Relaxed structures: BeCdSeS

In BeCdSeS, every Cd atom was replaced by Mn, Zn or Pb. Each began in the structure of BeCdSeS, and the atoms and the lattice relaxed within its symmetry.

BePbSeS (Pmm2), unstable to distortion according to a learned potential, relaxed in PBEsol (GPAW):
{"group": "Pmm2", "cell": {"a": 3.733, "b": 3.947, "c": 6.457}, "sites": [["Be", "1d", 0.5, 0.5, 0.4892], ["Pb", "1a", 0, 0, 0.0132], ["S", "1b", 0, 0.5, 0.326], ["Se", "1c", 0.5, 0, 0.6716]]}

BePbSeS (Pmm2), held on the lattice of BeCdSeS, relaxed in PBEsol (GPAW):
{"group": "Pmm2", "cell": {"a": 3.751, "b": 3.832, "c": 5.676}, "sites": [["Be", "1d", 0.5, 0.5, 0.4851], ["Pb", "1a", 0, 0, 0.0168], ["S", "1b", 0, 0.5, 0.338], ["Se", "1c", 0.5, 0, 0.6602]]}
